Orthorhombic Y2Ni3Ge4 from first principles

The starting structure is that of Dy2Al3Ge4 (Cmce), with Al replaced by Ni, and Dy replaced by Y.

Method
VASP relaxed the atoms and the lattice in PBE, with PBE PAW potentials (Ni_pv, Ge_d, Y_sv), a 520 eV cutoff, Gaussian smearing of 0.1 eV and 5×5×4 k-points along the computed cell's own vectors. The spins are collinear and spin–orbit coupling is left out, so no moment has an orbital part. An atom's moment is the part within a sphere round it, so the atoms' moments needn't add up to the cell's.

Computing times, on virtual CPUs of a shared server
Method | k-points | Work | Runs | Total CPU time
PBE (VASP) | 5×5×4 | 1 cell of 18 atoms, relaxed | 4 | 6.6 h
A total includes any relaxation, mostly from another method's geometry, and further runs for band edges, spin states, other properties or references, whose cells and meshes can differ.

The PBE formation energy is against the pure elements, each relaxed by the same method, and has no fitted corrections. In a test on known compounds, such values lay typically 0.05 eV per atom from measured enthalpies, and over 0.18 in one case of ten. It doesn't show whether the crystal is stable against other compounds.

Structure
The crystal is orthorhombic, Cmce (No. 64), with a = 5.570 Å, b = 14.511 Å, c = 7.256 Å. These and the sites are of the conventional cell, and the computed one has 18 atoms.

Element | Site | Position | Spin moment in PBE (μB)
Ni | 4a | 0, 0, 0 | 0.00
Ni | 8e | 1/4, 0.2250, 1/4 | 0.00
Ge | 8e | 1/4, 0.0587, 1/4 | 0.00
Ge | 8f | 0, 0.3163, 0.4755 | 0.00
Y | 8f | 0, 0.3895, 0.0940 | 0.00

Results
Net spin moment of the 18-atom cell: PBE gives 0.00 μB
Formation energy: PBE gives −0.634 eV/atom
Volume: PBE gives 16.29 Å³ per atom

In PBE the state given has no atom with a moment of 0.1 μB or more, and no gap or one of under 0.1 eV. Its spins started with sizes of 1.5 μB on Ni. The crystal was first relaxed from a start with parallel spins, and two other patterns of signs were then tried at that geometry. Both ended with much the same moments as the first. An order that wasn't tried may lie lower. The relaxation kept the symmetry of the atoms and their starting spins. Any distortions of under 0.02 Å were then averaged out.